Relaxed structures: NbO2

In NbO2, every Nb atom was replaced by Si, V or Ta. Each began in the structure of NbO2, and the atoms and the lattice relaxed within its symmetry.

VO2 (P42/mnm), held on the lattice of NbO2, spin-polarized, relaxed in PBEsol (VASP):
{"group": "P4_2/mnm", "cell": {"a": 4.92, "c": 2.885}, "sites": [["O", "4f", 0.1847, 0.8153, 0.5], ["V", "2a", 0, 0, 0]]}
